Relaxed structures: Ca2MoO5

In Ca2MoO5, one Ca atom in 8 was replaced by Na, Sr or Cd. All runs used one cell of 32 atoms, in which the atoms and the lattice relaxed.

Ca2MoO5 (C2), relaxed in r2SCAN+D3(BJ):
{"group": "C2", "cell": {"a": 10.367, "b": 4.313, "c": 6.436, "beta": 124.39}, "sites": [["Ca", "4c", 0.1964, 0.0024, 0.7425], ["Mo", "2a", 0, 0.0657, 0], ["O", "2a", 0, 0.4763, 0], ["O", "4c", 0.0458, 0.976, 0.3184], ["O", "4c", 0.2143, 0.0009, 0.1278]]}

Ca2MoO5 (C2), relaxed in HISS:
{"group": "C2", "cell": {"a": 10.468, "b": 4.314, "c": 6.409, "beta": 124.32}, "sites": [["Ca", "4c", 0.1952, 0.0017, 0.7423], ["Mo", "2a", 0, 0.0674, 0], ["O", "2a", 0, 0.4705, 0], ["O", "4c", 0.044, 0.9791, 0.3151], ["O", "4c", 0.2098, 0.0005, 0.1265]]}

Na substituting for Ca in Ca2MoO5 (C2), 1 in 8, spin-polarized, relaxed in HSE06:
32
Lattice="-3.6451 4.3837 5.2991 3.6499 4.3761 -5.2898 -6.8399 -4.3894 -5.3202" pbc="T T T"
O -3.954 -0.156 -8.924
O -0.854 2.168 -7.019
Na -3.656 0.038 -6.713
O -3.302 2.244 -5.992
Mo -1.57 2.489 -5.346
O -1.551 4.237 -5.258
Mo -6.86 -4.073 -5.212
O -6.839 -2.322 -5.157
Mo -6.855 0.273 -5.165
O -6.799 2.005 -5.237
O -5.138 -0.066 -4.717
O 0.197 2.178 -4.663
O -5.092 4.354 -4.579
Ca -4.485 -2.224 -3.987
Ca -4.496 2.166 -3.987
Ca 0.616 4.398 -3.981
O -2.211 2.01 -3.66
O -7.691 -0.063 -3.619
O -4.489 2.073 -1.732
O 0.222 4.148 -1.682
Ca -2.205 2.186 -1.388
Ca -2.21 6.635 -1.376
Ca -7.561 -0.002 -1.334
O -1.719 4.394 -0.767
O -1.74 0.033 -0.671
O -6.924 2.117 -0.69
Mo -5.215 2.508 -0.082
O -5.16 4.253 -0.098
O -3.462 2.214 0.637
Ca -3.185 4.412 1.444
O -5.855 2.205 1.653
O -2.997 4.32 3.689

Na substituting for Ca in Ca2MoO5 (C2), 1 in 8, spin-polarized, relaxed in PBEsol:
32
Lattice="-3.6213 4.2921 5.3185 3.6313 4.283 -5.3042 -6.8081 -4.3038 -5.3431" pbc="T T T"
O -3.949 -0.15 -8.933
O -0.833 2.116 -7.063
Na -3.692 0.009 -6.736
O -3.303 2.17 -6.01
Mo -1.556 2.415 -5.374
O -1.541 4.187 -5.292
Mo -6.828 -4.012 -5.232
O -6.797 -2.239 -5.192
Mo -6.808 0.25 -5.188
O -6.756 2.01 -5.234
O -5.079 -0.076 -4.714
O 0.225 2.122 -4.688
O -5.038 4.242 -4.604
Ca -4.446 -2.2 -3.999
Ca -4.451 2.1 -3.997
Ca 0.612 4.294 -3.976
O -2.186 1.967 -3.656
O -7.674 -0.072 -3.631
O -4.456 2.025 -1.759
O 0.201 4.12 -1.692
Ca -7.535 -0.018 -1.362
Ca -2.191 2.133 -1.396
Ca -2.189 6.481 -1.385
O -1.752 0.019 -0.661
O -6.913 2.069 -0.692
O -1.755 4.291 -0.727
Mo -5.184 2.44 -0.091
O -5.129 4.209 -0.1
O -3.415 2.163 0.626
Ca -3.172 4.306 1.458
O -5.812 2.151 1.666
O -2.983 4.219 3.687

Na substituting for Ca in Ca2MoO5 (C2), 1 in 8, spin-polarized, relaxed in r2SCAN:
32
Lattice="-3.6325 4.3521 5.3308 3.643 4.3427 -5.316 -6.7918 -4.3646 -5.3295" pbc="T T T"
O -3.913 -0.18 -8.928
O -0.823 2.155 -7.06
Na -3.654 0.019 -6.722
O -3.29 2.2 -6.011
Mo -1.545 2.449 -5.372
O -1.549 4.218 -5.274
Mo -6.81 -4.063 -5.206
Mo -6.802 0.253 -5.173
O -6.747 2.006 -5.247
O -6.785 -2.292 -5.15
O -5.07 -0.072 -4.724
O 0.238 2.165 -4.689
O -5.02 4.306 -4.579
Ca -4.447 -2.216 -3.994
Ca -4.455 2.131 -3.99
Ca 0.609 4.368 -3.982
O -2.169 1.958 -3.664
O -7.645 -0.07 -3.612
O -4.451 2.029 -1.742
O 0.189 4.115 -1.691
Ca -2.163 2.174 -1.394
Ca -2.169 6.594 -1.379
Ca -7.504 -0.008 -1.328
O -1.75 0.035 -0.654
O -6.908 2.111 -0.682
O -1.76 4.367 -0.738
Mo -5.177 2.488 -0.086
O -5.119 4.252 -0.115
O -3.413 2.205 0.638
Ca -3.185 4.384 1.47
O -5.805 2.197 1.673
O -2.991 4.283 3.713

Na substituting for Ca in Ca2MoO5 (C2), 1 in 8, spin-polarized, relaxed in r2SCAN+D3(BJ):
32
Lattice="-3.6153 4.3233 5.3271 3.6301 4.3121 -5.3079 -6.7496 -4.341 -5.3148" pbc="T T T"
O -3.881 -0.201 -8.896
O -0.806 2.148 -7.053
Na -3.655 0.012 -6.703
O -3.272 2.171 -6
Mo -1.528 2.42 -5.365
O -1.547 4.191 -5.253
Mo -6.768 -4.048 -5.179
Mo -6.763 0.24 -5.153
O -6.704 1.995 -5.231
O -6.743 -2.276 -5.118
O -5.03 -0.076 -4.704
O 0.256 2.151 -4.684
O -4.971 4.269 -4.557
Ca -4.415 -2.204 -3.981
Ca -4.421 2.103 -3.975
Ca 0.605 4.341 -3.966
O -2.139 1.913 -3.654
O -7.606 -0.075 -3.593
O -4.421 1.993 -1.739
O 0.199 4.073 -1.684
Ca -2.137 2.159 -1.394
Ca -2.141 6.558 -1.377
Ca -7.457 -0.01 -1.32
O -6.878 2.103 -0.678
O -1.752 4.341 -0.743
O -1.747 0.039 -0.642
Mo -5.145 2.47 -0.091
O -5.083 4.235 -0.136
O -3.381 2.196 0.636
Ca -3.184 4.359 1.484
O -5.76 2.194 1.673
O -2.982 4.253 3.717

Na substituting for Ca in Ca2MoO5 (C2), 1 in 8, spin-polarized, relaxed in HISS:
32
Lattice="-3.6471 4.3079 5.3118 3.6607 4.3146 -5.3082 -6.8556 -4.324 -5.3324" pbc="T T T"
O -3.948 -0.144 -8.98
O -0.864 2.118 -7.029
Na -3.698 0.035 -6.753
O -3.302 2.194 -5.994
Mo -1.58 2.432 -5.363
O -6.85 1.971 -5.251
O -1.557 4.172 -5.296
Mo -6.879 -4.009 -5.243
O -6.878 -2.265 -5.192
Mo -6.92 0.25 -5.152
O -5.181 -0.065 -4.756
O 0.184 2.141 -4.686
O -5.112 4.296 -4.606
Ca -4.502 -2.169 -3.981
Ca -4.516 2.12 -3.997
Ca 0.642 4.325 -4.034
O -2.22 2.004 -3.672
O -7.663 -0.056 -3.575
O -4.526 2.054 -1.728
O 0.443 4.081 -1.714
Ca -2.246 2.149 -1.404
Ca -2.22 6.501 -1.387
Ca -7.571 0 -1.31
O -1.735 0.024 -0.684
O -6.938 2.103 -0.668
O -1.657 4.302 -0.745
Mo -5.234 2.468 -0.074
O -5.171 4.203 -0.072
O -3.48 2.174 0.621
Ca -3.152 4.331 1.445
O -5.86 2.151 1.653
O -2.993 4.246 3.702

Sr substituting for Ca in Ca2MoO5 (C2), 1 in 8, relaxed in HSE06:
32
Lattice="-3.6538 4.4214 5.3193 3.6322 4.3841 -5.3048 -6.8425 -4.3948 -5.3569" pbc="T T T"
O -3.946 -0.171 -9.086
O -0.971 2.068 -6.983
Sr -3.744 0.032 -6.751
O -3.36 2.314 -5.966
Mo -1.599 2.552 -5.305
O -1.527 4.299 -5.323
O -5.153 4.425 -4.663
O -5.13 0.005 -4.642
O 0.133 2.2 -4.639
Ca -4.586 -2.204 -3.977
Ca -4.617 2.238 -3.971
Ca 0.641 4.388 -3.963
O -7.562 -0.067 -3.678
O -2.303 2.161 -3.646
O -4.572 2.182 -1.681
O 0.638 4.291 -1.677
Ca -7.52 0.048 -1.407
Ca -2.269 2.235 -1.371
Ca -2.283 6.595 -1.349
O -1.756 0.012 -0.757
O -1.779 4.409 -0.665
O -6.968 2.156 -0.646
Mo -0.019 0.309 -0.056
O -0.029 2.058 -0.014
Mo -5.225 2.469 0.041
Mo -0.013 4.702 -0.001
O -0.006 6.449 -0.029
O -5.235 4.219 0.096
O -3.479 2.181 0.689
Ca -3.005 4.416 1.345
O -5.939 2.065 1.703
O -2.958 4.336 3.611

Sr substituting for Ca in Ca2MoO5 (C2), 1 in 8, relaxed in PBEsol:
32
Lattice="-3.633 4.3383 5.3426 3.6148 4.2958 -5.3207 -6.804 -4.3161 -5.3772" pbc="T T T"
O -3.925 -0.189 -9.104
O -0.963 2.017 -7.023
Sr -3.727 0.018 -6.784
O -3.364 2.252 -5.972
Mo -1.588 2.475 -5.317
O -1.514 4.245 -5.334
O -5.072 -0.009 -4.667
O 0.161 2.14 -4.659
O -5.096 4.323 -4.68
Ca -4.552 -2.174 -3.986
Ca -4.581 2.175 -3.976
Ca 0.644 4.288 -3.973
O -7.513 -0.067 -3.672
O -2.291 2.11 -3.634
O -4.548 2.147 -1.698
O 0.64 4.208 -1.701
Ca -7.485 0.036 -1.413
Ca -2.266 2.183 -1.376
Ca -2.278 6.46 -1.351
O -1.771 0.005 -0.753
O -1.789 4.316 -0.657
O -6.952 2.106 -0.633
Mo -0.018 0.289 -0.055
O -0.029 2.061 -0.008
Mo -5.195 2.414 0.046
Mo -0.009 4.598 -0.002
O -0.003 6.368 -0.033
O -5.21 4.189 0.098
O -3.433 2.139 0.687
Ca -2.973 4.321 1.36
O -5.907 2.027 1.73
O -2.938 4.257 3.611

Sr substituting for Ca in Ca2MoO5 (C2), 1 in 8, relaxed in r2SCAN:
32
Lattice="-3.6448 4.4021 5.358 3.6251 4.351 -5.3304 -6.8009 -4.378 -5.3769" pbc="T T T"
O -3.912 -0.227 -9.126
O -0.97 2.016 -7.021
Sr -3.692 0.03 -6.796
O -3.363 2.293 -5.976
O -1.511 4.282 -5.358
Mo -1.588 2.516 -5.324
O -5.066 -0.002 -4.664
O 0.162 2.177 -4.665
O -5.097 4.39 -4.671
Ca -4.568 -2.197 -3.989
Ca -4.599 2.216 -3.974
Ca 0.636 4.349 -3.976
O -7.504 -0.072 -3.673
O -2.285 2.142 -3.643
O -4.556 2.185 -1.682
O 0.639 4.243 -1.694
Ca -7.468 0.055 -1.4
Ca -2.251 2.227 -1.371
Ca -2.267 6.554 -1.343
O -1.771 0.014 -0.762
O -1.788 4.383 -0.653
O -6.956 2.151 -0.621
Mo -0.019 0.296 -0.058
O -0.034 2.065 0.005
Mo -0.005 4.665 -0.001
O 0.002 6.431 -0.043
Mo -5.2 2.453 0.064
O -5.211 4.222 0.137
O -3.437 2.17 0.702
Ca -2.99 4.393 1.369
O -5.911 2.03 1.738
O -2.947 4.318 3.631

Sr substituting for Ca in Ca2MoO5 (C2), 1 in 8, relaxed in r2SCAN+D3(BJ):
32
Lattice="-3.6293 4.3803 5.3544 3.6111 4.3168 -5.3154 -6.7672 -4.3579 -5.3686" pbc="T T T"
O -3.89 -0.269 -9.109
O -0.97 1.978 -7.006
Sr -3.662 0.029 -6.792
O -3.356 2.274 -5.958
O -1.501 4.253 -5.351
Mo -1.581 2.486 -5.31
O -5.029 -0.007 -4.654
O 0.17 2.156 -4.654
O -5.063 4.356 -4.651
Ca -4.551 -2.189 -3.978
Ca -4.581 2.195 -3.956
Ca 0.63 4.312 -3.96
O -7.458 -0.077 -3.659
O -2.273 2.122 -3.627
O -4.538 2.179 -1.673
O 0.64 4.198 -1.689
Ca -7.427 0.062 -1.397
Ca -2.238 2.217 -1.367
Ca -2.255 6.514 -1.335
O -1.771 0.016 -0.763
O -6.931 2.144 -0.611
O -1.784 4.357 -0.646
Mo -0.02 0.287 -0.056
O 0.009 6.397 -0.051
O -0.038 2.057 0.021
Mo 0 4.63 0
Mo -5.175 2.437 0.075
O -5.19 4.207 0.158
O -3.413 2.159 0.709
Ca -2.974 4.367 1.377
O -5.882 2 1.744
O -2.933 4.301 3.628

Sr substituting for Ca in Ca2MoO5 (C2), 1 in 8, relaxed in HISS:
32
Lattice="-3.643 4.3721 5.307 3.6228 4.3337 -5.2903 -6.8622 -4.3476 -5.3705" pbc="T T T"
O -3.971 -0.173 -9.093
O -0.988 2.047 -6.973
Sr -3.766 0.031 -6.762
O -3.365 2.289 -5.958
Mo -1.612 2.516 -5.301
O -1.537 4.252 -5.311
O -5.155 0.005 -4.66
O -5.178 4.374 -4.679
O 0.114 2.173 -4.643
Ca -4.597 -2.178 -3.978
Ca -4.627 2.209 -3.971
Ca 0.633 4.339 -3.95
O -7.577 -0.074 -3.701
O -2.311 2.127 -3.652
O -4.58 2.148 -1.685
O 0.636 4.238 -1.667
Ca -7.535 0.047 -1.433
Ca -2.275 2.209 -1.381
Ca -2.288 6.524 -1.36
O -1.75 0.013 -0.75
O -6.966 2.131 -0.653
O -1.771 4.361 -0.661
Mo -0.019 0.299 -0.054
O -0.031 2.038 -0.014
Mo -5.23 2.436 0.025
Mo -0.013 4.642 -0.001
O -0.006 6.379 -0.029
O -5.242 4.175 0.073
O -3.491 2.161 0.67
Ca -3.003 4.366 1.344
O -5.938 2.043 1.68
O -2.953 4.285 3.608

Cd substituting for Ca in Ca2MoO5 (C2), 1 in 8, relaxed in HSE06:
32
Lattice="-3.6572 4.294 5.2864 3.6651 4.3026 -5.2877 -6.896 -4.3039 -5.3272" pbc="T T T"
O -3.918 -0.102 -8.917
O -0.9 2.046 -6.998
Cd -3.961 0.002 -6.732
O -3.362 2.046 -6.026
O -1.685 4.148 -5.371
Mo -6.889 -4.024 -5.318
O -6.904 -2.28 -5.292
Mo -1.612 2.402 -5.329
O -5.128 4.28 -4.652
O -5.181 -0.015 -4.613
O 0.133 2.168 -4.633
Ca -4.603 -2.148 -3.972
Ca -4.599 2.129 -3.961
Ca 0.68 4.292 -3.918
O -7.604 -0.063 -3.637
O -2.313 2.07 -3.641
O -4.572 2.095 -1.691
O 0.662 4.173 -1.664
Ca -7.541 0.002 -1.381
Ca -2.273 2.146 -1.378
Ca -2.28 6.446 -1.389
O -1.738 -0.012 -0.671
O -7.018 2.224 -0.718
O -1.755 4.294 -0.675
Mo -5.25 2.487 -0.021
Mo -0.018 4.595 0.017
O -0.001 6.343 -0.014
O -5.14 4.223 0.064
O -3.523 2.122 0.665
Ca -2.996 4.305 1.36
O -5.964 2.057 1.632
O -2.956 4.236 3.619

Cd substituting for Ca in Ca2MoO5 (C2), 1 in 8, relaxed in PBEsol:
32
Lattice="-3.642 4.2191 5.3083 3.654 4.2286 -5.3076 -6.8563 -4.234 -5.3373" pbc="T T T"
O -3.883 -0.1 -8.923
O -0.883 2.02 -7.034
Cd -3.942 -0.01 -6.753
O -3.353 2.004 -6.036
O -1.666 4.127 -5.383
Mo -6.849 -3.975 -5.329
O -6.866 -2.204 -5.301
Mo -1.591 2.356 -5.342
O 0.167 2.125 -4.654
O -5.068 4.191 -4.668
O -5.128 -0.03 -4.625
Ca -4.565 -2.129 -3.974
Ca -4.558 2.077 -3.967
Ca 0.696 4.212 -3.923
O -7.564 -0.068 -3.621
O -2.293 2.043 -3.633
O -4.543 2.057 -1.712
O 0.651 4.097 -1.685
Ca -7.512 -0.011 -1.379
Ca -2.267 2.101 -1.382
Ca -2.27 6.327 -1.394
O -1.754 -0.02 -0.662
O -7.007 2.166 -0.708
O -1.772 4.212 -0.666
Mo -5.224 2.423 -0.02
Mo -0.02 4.498 0.022
O 0.002 6.272 -0.01
O -5.113 4.183 0.067
O -3.48 2.076 0.663
Ca -2.977 4.22 1.368
O -5.934 2.019 1.661
O -2.944 4.168 3.616

Cd substituting for Ca in Ca2MoO5 (C2), 1 in 8, relaxed in r2SCAN:
32
Lattice="-3.6516 4.2816 5.3176 3.6606 4.2905 -5.3184 -6.843 -4.293 -5.3281" pbc="T T T"
O -3.868 -0.113 -8.926
O -0.878 2.04 -7.031
Cd -3.911 0.004 -6.743
O -3.347 2.053 -6.039
O -1.645 4.161 -5.374
Mo -6.838 -4.022 -5.314
O -6.853 -2.257 -5.287
Mo -1.583 2.393 -5.343
O 0.174 2.158 -4.654
O -5.062 4.266 -4.653
O -5.107 -0.017 -4.629
Ca -4.574 -2.144 -3.97
Ca -4.569 2.123 -3.962
Ca 0.673 4.284 -3.935
O -7.54 -0.073 -3.62
O -2.283 2.056 -3.639
O -4.545 2.075 -1.697
O 0.652 4.146 -1.683
Ca -7.491 0.002 -1.365
Ca -2.247 2.142 -1.378
Ca -2.252 6.431 -1.389
O -1.754 -0.011 -0.662
O -7.005 2.203 -0.7
O -1.77 4.284 -0.669
Mo -5.225 2.469 -0.012
Mo -0.018 4.572 0.015
O 0.003 6.341 -0.016
O -5.126 4.226 0.065
O -3.481 2.123 0.673
Ca -2.989 4.293 1.376
O -5.929 2.045 1.664
O -2.957 4.219 3.634

Cd substituting for Ca in Ca2MoO5 (C2), 1 in 8, relaxed in r2SCAN+D3(BJ):
32
Lattice="-3.6384 4.2585 5.3099 3.6479 4.2677 -5.3107 -6.8065 -4.2705 -5.3118" pbc="T T T"
O -3.841 -0.122 -8.903
O -0.869 2.025 -7.018
Cd -3.883 0.006 -6.729
O -3.333 2.047 -6.026
O -1.628 4.148 -5.36
Mo -6.802 -4.005 -5.297
O -6.817 -2.238 -5.265
Mo -1.57 2.379 -5.331
O -5.07 -0.015 -4.616
O 0.186 2.148 -4.644
O -5.026 4.244 -4.638
Ca -4.552 -2.132 -3.955
Ca -4.546 2.114 -3.947
Ca 0.668 4.265 -3.925
O -7.499 -0.077 -3.604
O -2.266 2.043 -3.628
O -4.524 2.057 -1.693
O 0.646 4.112 -1.683
Ca -7.453 0.003 -1.359
Ca -2.231 2.133 -1.376
Ca -2.234 6.399 -1.388
O -1.754 -0.008 -0.66
O -6.98 2.189 -0.694
O -1.769 4.263 -0.666
Mo -5.202 2.45 -0.009
Mo -0.017 4.542 0.015
O 0.004 6.313 -0.02
O -5.107 4.208 0.066
O -3.457 2.115 0.675
Ca -2.978 4.272 1.379
O -5.899 2.026 1.668
O -2.949 4.194 3.627

Cd substituting for Ca in Ca2MoO5 (C2), 1 in 8, relaxed in HISS:
32
Lattice="-3.647 4.242 5.269 3.6541 4.2529 -5.2729 -6.9169 -4.2508 -5.3383" pbc="T T T"
O -3.938 -0.094 -8.918
O -0.921 2.017 -6.987
Cd -3.987 0.004 -6.741
O -3.373 2.018 -6.023
O -1.712 4.106 -5.379
Mo -6.909 -3.98 -5.329
O -6.923 -2.245 -5.306
Mo -1.631 2.37 -5.33
O -5.153 4.235 -4.673
O -5.212 -0.009 -4.623
O 0.108 2.151 -4.638
Ca -4.616 -2.121 -3.971
Ca -4.613 2.11 -3.962
Ca 0.679 4.245 -3.902
O -7.628 -0.064 -3.66
O -2.326 2.047 -3.652
O -4.582 2.065 -1.697
O 0.668 4.127 -1.652
Ca -7.552 0.003 -1.408
Ca -2.281 2.122 -1.39
Ca -2.289 6.371 -1.402
O -1.731 -0.01 -0.663
O -7.019 2.211 -0.732
O -1.746 4.246 -0.673
Mo -5.257 2.448 -0.037
O -5.145 4.174 0.049
Mo -0.017 4.535 0.019
O -0.002 6.274 -0.01
O -3.535 2.096 0.645
Ca -2.998 4.256 1.354
O -5.966 2.025 1.606
O -2.951 4.179 3.611
